Relaxed structures: KNaLi2Be4P4

In KNaLi2Be4P4, a fraction x of the P atoms was replaced by Sb. Every composition used one cell of 12 atoms with 4 of these sites, and the atoms and the lattice relaxed.

KNaLi2Be4P4 (C2/m), relaxed in PBEsol:
{"group": "C2/m", "cell": {"a": 17.694, "b": 3.66, "c": 6.345, "beta": 111.0}, "sites": [["Be", "4i", 0.15, 0, 0.4836], ["Be", "4i", 0.1509, 0.5, 0.9835], ["K", "2a", 0, 0, 0], ["Li", "4i", 0.2498, 0.5, 0.7448], ["Na", "2d", 0, 0.5, 0.5], ["P", "4i", 0.1434, 0, 0.8082], ["P", "4i", 0.145, 0.5, 0.313]]}

KNaLi2Be4SbP3 (Cm), relaxed in r2SCAN:
{"group": "Cm", "cell": {"a": 17.455, "b": 3.819, "c": 6.609, "beta": 104.75}, "sites": [["Be", "2a", 0.1486, 0, 0.4984], ["Be", "2a", 0.1805, 0.5, 0.0224], ["Be", "2a", 0.3017, 0, 0.9557], ["Be", "2a", 0.3523, 0.5, 0.4453], ["K", "2a", 0.4969, 0.5, 0.0524], ["Li", "2a", 0.2459, 0.5, 0.69], ["Li", "2a", 0.2493, 0, 0.2813], ["Na", "2a", 0.0385, 0.5, 0.6121], ["P", "2a", 0.1412, 0.5, 0.3308], ["P", "2a", 0.1563, 0, 0.8315], ["P", "2a", 0.3193, 0.5, 0.1207], ["Sb", "2a", 0.3695, 0, 0.6594]]}

KNaLi2Be4Sb2P2 (Cm), relaxed in r2SCAN:
{"group": "Cm", "cell": {"a": 17.759, "b": 3.889, "c": 6.814, "beta": 107.45}, "sites": [["Be", "2a", 0.1482, 0.5, 0.3535], ["Be", "2a", 0.188, 0, 0.8416], ["Be", "2a", 0.3104, 0.5, 0.0963], ["Be", "2a", 0.3507, 0, 0.6667], ["K", "2a", 0.4868, 0.5, 0.0514], ["Li", "2a", 0.2442, 0, 0.2787], ["Li", "2a", 0.2547, 0.5, 0.7002], ["Na", "2a", 0.0243, 0.5, 0.5724], ["P", "2a", 0.1468, 0, 0.4999], ["P", "2a", 0.3283, 0, 0.9557], ["Sb", "2a", 0.146, 0.5, 0.9981], ["Sb", "2a", 0.3716, 0.5, 0.4854]]}

KNaLi2Be4Sb3P (Cm), relaxed in r2SCAN (doubtful: this method may have relaxed the cell to another structure than the given one):
{"group": "Cm", "cell": {"a": 18.032, "b": 4.038, "c": 7.037, "beta": 109.71}, "sites": [["Be", "2a", 0.154, 0.5, 0.3296], ["Be", "2a", 0.1991, 0, 0.87], ["Be", "2a", 0.3155, 0.5, 0.1108], ["Be", "2a", 0.3439, 0, 0.6749], ["K", "2a", 0.4895, 0.5, 0.0205], ["Li", "2a", 0.2462, 0, 0.2731], ["Li", "2a", 0.2522, 0.5, 0.7117], ["Na", "2a", 0.0107, 0.5, 0.551], ["P", "2a", 0.3352, 0, 0.9753], ["Sb", "2a", 0.139, 0, 0.4935], ["Sb", "2a", 0.1499, 0.5, 0.9879], ["Sb", "2a", 0.3648, 0.5, 0.5016]]}

KNaLi2Be4Sb4 (C2/m), relaxed in r2SCAN (doubtful: this method may have relaxed the cell to another structure than the given one):
{"group": "C2/m", "cell": {"a": 18.535, "b": 4.153, "c": 7.211, "beta": 112.41}, "sites": [["Be", "4i", 0.1551, 0.5, 0.3316], ["Be", "4i", 0.1877, 0, 0.8627], ["K", "2a", 0, 0, 0], ["Li", "4i", 0.2446, 0, 0.2741], ["Na", "2d", 0, 0.5, 0.5], ["Sb", "4i", 0.1391, 0, 0.4897], ["Sb", "4i", 0.1495, 0.5, 0.9877]]}
